Magnetic moments of Er2NiAs2 (P63/mmc)

The starting structure is Materials Project mp-1087228.

Method
VASP relaxed the atoms and the lattice in PBE, with PBE PAW potentials (Ni_pv, As, Er_3), a 520 eV cutoff, Gaussian smearing of 0.1 eV and 8×8×2 k-points along the computed cell's own vectors. The spins are collinear and spin–orbit coupling is left out, so no moment has an orbital part. An atom's moment is the part within a sphere round it, so the atoms' moments needn't add up to the cell's.

Computing times, on virtual CPUs of a shared Intel Xeon server
Method | k-points | Work | Runs | Total CPU time
PBE (VASP) | 8×8×2 | 1 cell of 10 atoms, relaxed | 6 | 7.6 h
A total includes any relaxation, mostly from another method's geometry, and further runs for band edges, spin states, other properties or references, whose cells and meshes can differ.

The 4f electrons of Er are frozen in the core, as in Er³⁺, so no computed moment includes theirs. By Hund's rules the free ion has 9 μB, from spin and orbit together, and a crystal's field can lower that. The PBE formation energy is against the pure elements, each relaxed by the same method, and has no fitted corrections. In a test on known compounds, such values lay typically 0.05 eV per atom from measured enthalpies, and over 0.18 in one case of ten. It doesn't show whether the crystal is stable against other compounds.

Structure
The crystal is hexagonal (P63/mmc). Its 10-atom cell in fractional coordinates:
a, b, c = 4.077, 4.077, 14.079 Å; α, β, γ = 90°, 90°, 120°
Ni 0 0 0.75
Ni 0 0 0.25
As 0 0 0
As 0 0 0.5
As 0.6667 0.3333 0.25
As 0.3333 0.6667 0.75
Er 0.6667 0.3333 0.8829
Er 0.3333 0.6667 0.1171
Er 0.3333 0.6667 0.3829
Er 0.6667 0.3333 0.6171

Spin moments in μB, without the 4f electrons of Er, in the same order of atoms:
PBE: 0.00 0.00 0.00 0.00 0.00 0.00 0.00 0.00 0.00 0.00

Results
Property | Method and value
Net spin moment of the 10-atom cell, without the 4f electrons of Er | PBE gives 0.00 μB
Formation energy | PBE gives −1.225 eV/atom
Volume | PBE gives 20.27 Å³ per atom

In PBE the state given has no atom with a moment of 0.1 μB or more, and no gap or one of under 0.1 eV. Its spins started with sizes of 1.5 μB on Ni. The crystal was first relaxed from a start with parallel spins, and two other patterns of signs were then tried at that geometry. Both ended with much the same moments as the first. An order that wasn't tried may lie lower. The relaxation kept the symmetry of the atoms and their starting spins. Any distortions of under 0.02 Å were then averaged out.

Experiment
The measured lattice constant a is 4.083 Å (quoted by Jeitschko et al., 2001), while PBE gives 4.077 Å. The measured lattice constant c is 13.724 Å (quoted by Jeitschko et al., 2001), while PBE gives 14.079 Å.